Relaxed structures: FeCoPdNi

In FeCoPdNi, every Pd atom was replaced by Mn or Pt. Each began in the structure of FeCoPdNi, and the atoms and the lattice relaxed within its symmetry.

FeCoMnNi (Pmmm), held on the lattice of FeCoPdNi, spin-polarized, relaxed in PBEsol (VASP):
{"group": "Pmmm", "cell": {"a": 3.561, "b": 3.582, "c": 3.693}, "sites": [["Co", "1f", 0.5, 0.5, 0], ["Fe", "1a", 0, 0, 0], ["Mn", "1g", 0, 0.5, 0.5], ["Ni", "1d", 0.5, 0, 0.5]]}
